Zr2Rh4AlSb (R-3m)

The starting structure is that of ScRh2Al (Fm-3m), with Sc replaced by Zr and half of the Al replaced by Sb in one ordered arrangement.

r2SCAN: meta-GGA DFT (our DFT code), gave the structure
PBEsol: plane-wave DFT (our DFT code), relaxed for itself
MACE-MPA-0: machine-learned potential, relaxed for itself

Computing times, on virtual CPUs of a shared Intel Xeon (Granite Rapids) server
Method | k-points | One run
r2SCAN (our DFT code) | 9×9×9 | 3.5 min on 1 CPU
r2SCAN (VASP) | 9×9×9 | not given
PBEsol (our DFT code) | 9×9×9 | 93 s on 1 CPU
r2SCAN (our DFT code, second run) | 9×9×9 | 3.5 min on 1 CPU
MACE-MPA-0 | n/a | under 1 s on 1 CPU
One run is the wall time to compute the 8-atom cell from scratch, at fixed geometry with those k-points, plus any analysis of its bands, orbitals and charges, which differs between methods.

A machine-learned potential finds that this structure, once disturbed, distorts and gains at least 11 meV per atom. The density of states is a broadened average over interpolated bands, and can be 20% or more from the value at the Fermi level itself.

Property | Method and value
Formation energy (eV/atom) | r2SCAN gives −0.898, PBEsol gives −0.833, MACE-MPA-0 gives −0.816
Volume per atom (Å³) | r2SCAN gives 16.52, PBEsol gives 16.21, MACE-MPA-0 gives 16.81
Density of states at E_F (states/eV per atom) | r2SCAN gives 0.38, PBEsol gives 0.42
Highest phonon at Γ (cm⁻¹) | PBEsol gives 337, MACE-MPA-0 gives 338

It has no band gap in r2SCAN.

At 0 K, PBEsol finds no imaginary vibration at the zone centre, though MACE-MPA-0 finds it unstable against strain.

The crystal is trigonal (R-3m). Its primitive cell in extended XYZ format, in Å:
8
Lattice="2.2427 -3.8845 0 4.4855 0 0 -2.2427 1.2948 7.5872" pbc="T T T"
Al 0 0 0
Zr 0 0 5.73
Zr 4.485 -2.59 1.857
Rh 2.243 -1.295 6.769
Rh 2.243 -1.295 0.818
Rh 0 0 2.534
Rh 4.485 -2.59 5.053
Sb 2.243 -1.295 3.794